Relaxed structures: B2PAs

A uniaxial stress strained B2PAs along [100]. Positive strain is tensile. Indices refer to the conventional cell of the ordered crystal (P-4m2). On the cubic axes of the simpler crystal in which P and As aren't told apart, [100] is of the type <110>. The atoms and the rest of the lattice relaxed, so that the only stress is the imposed one.

B2PAs (P-4m2), relaxed in rMS-RPBEl (VASP):
{"group": "P-4m2", "cell": {"a": 3.308, "c": 4.686}, "sites": [["As", "1a", 0, 0, 0], ["B", "2g", 0, 0.5, 0.2635], ["P", "1c", 0.5, 0.5, 0.5]]}

B2PAs (P-4m2), -1.2% uniaxial strain along [100], relaxed in r2SCAN (VASP):
{"group": "Pmm2", "cell": {"a": 3.253, "b": 3.293, "c": 4.674}, "sites": [["As", "1a", 0, 0, 0.0006], ["B", "1b", 0, 0.5, 0.2624], ["B", "1c", 0.5, 0, 0.7366], ["P", "1d", 0.5, 0.5, 0.5004]]}

B2PAs (P-4m2), -1.2% uniaxial strain along [100], relaxed in PBEsol (Quantum ESPRESSO):
{"group": "Pmm2", "cell": {"a": 3.243, "b": 3.283, "c": 4.66}, "sites": [["As", "1a", 0, 0, 0.0006], ["B", "1b", 0, 0.5, 0.2623], ["B", "1c", 0.5, 0, 0.7366], ["P", "1d", 0.5, 0.5, 0.5005]]}

B2PAs (P-4m2), -1.2% uniaxial strain along [100], relaxed in rMS-RPBEl (VASP):
{"group": "Pmm2", "cell": {"a": 3.268, "b": 3.308, "c": 4.699}, "sites": [["As", "1a", 0, 0, 0.0006], ["B", "1b", 0, 0.5, 0.263], ["B", "1c", 0.5, 0, 0.7359], ["P", "1d", 0.5, 0.5, 0.5004]]}

B2PAs (P-4m2), -2.4% uniaxial strain along [100], relaxed in r2SCAN (VASP):
{"group": "Pmm2", "cell": {"a": 3.213, "b": 3.293, "c": 4.686}, "sites": [["As", "1a", 0, 0, 0.0012], ["B", "1b", 0, 0.5, 0.2619], ["B", "1c", 0.5, 0, 0.736], ["P", "1d", 0.5, 0.5, 0.5008]]}

B2PAs (P-4m2), -2.4% uniaxial strain along [100], relaxed in PBEsol (Quantum ESPRESSO):
{"group": "Pmm2", "cell": {"a": 3.203, "b": 3.283, "c": 4.673}, "sites": [["As", "1a", 0, 0, 0.0013], ["B", "1b", 0, 0.5, 0.2617], ["B", "1c", 0.5, 0, 0.7359], ["P", "1d", 0.5, 0.5, 0.501]]}

B2PAs (P-4m2), -2.4% uniaxial strain along [100], relaxed in rMS-RPBEl (VASP):
{"group": "Pmm2", "cell": {"a": 3.228, "b": 3.309, "c": 4.711}, "sites": [["As", "1a", 0, 0, 0.0013], ["B", "1b", 0, 0.5, 0.2625], ["B", "1c", 0.5, 0, 0.7353], ["P", "1d", 0.5, 0.5, 0.5009]]}

B2PAs (P-4m2), -3.6% uniaxial strain along [100], relaxed in r2SCAN (VASP):
{"group": "Pmm2", "cell": {"a": 3.174, "b": 3.294, "c": 4.698}, "sites": [["As", "1a", 0, 0, 0.0019], ["B", "1b", 0, 0.5, 0.2614], ["B", "1c", 0.5, 0, 0.7353], ["P", "1d", 0.5, 0.5, 0.5013]]}

B2PAs (P-4m2), -3.6% uniaxial strain along [100], relaxed in PBEsol (Quantum ESPRESSO):
{"group": "Pmm2", "cell": {"a": 3.164, "b": 3.284, "c": 4.686}, "sites": [["As", "1a", 0, 0, 0.002], ["B", "1b", 0, 0.5, 0.2611], ["B", "1c", 0.5, 0, 0.7353], ["P", "1d", 0.5, 0.5, 0.5016]]}

B2PAs (P-4m2), -3.6% uniaxial strain along [100], relaxed in rMS-RPBEl (VASP):
{"group": "Pmm2", "cell": {"a": 3.188, "b": 3.309, "c": 4.723}, "sites": [["As", "1a", 0, 0, 0.002], ["B", "1b", 0, 0.5, 0.262], ["B", "1c", 0.5, 0, 0.7347], ["P", "1d", 0.5, 0.5, 0.5014]]}

B2PAs (P-4m2), -3.6% uniaxial strain along [100], other dimensions held, relaxed in r2SCAN (VASP):
{"group": "Pmm2", "cell": {"a": 3.174, "b": 3.292, "c": 4.662}, "sites": [["As", "1a", 0, 0, 0.0019], ["B", "1b", 0, 0.5, 0.2614], ["B", "1c", 0.5, 0, 0.7352], ["P", "1d", 0.5, 0.5, 0.5014]]}

B2PAs (P-4m2), -3.6% uniaxial strain along [100], other dimensions held, relaxed in PBEsol (Quantum ESPRESSO):
{"group": "Pmm2", "cell": {"a": 3.164, "b": 3.282, "c": 4.647}, "sites": [["As", "1a", 0, 0, 0.0021], ["B", "1b", 0, 0.5, 0.2611], ["B", "1c", 0.5, 0, 0.7351], ["P", "1d", 0.5, 0.5, 0.5017]]}

B2PAs (P-4m2), -3.6% uniaxial strain along [100], other dimensions held, relaxed in rMS-RPBEl (VASP):
{"group": "Pmm2", "cell": {"a": 3.188, "b": 3.308, "c": 4.686}, "sites": [["As", "1a", 0, 0, 0.002], ["B", "1b", 0, 0.5, 0.262], ["B", "1c", 0.5, 0, 0.7345], ["P", "1d", 0.5, 0.5, 0.5014]]}
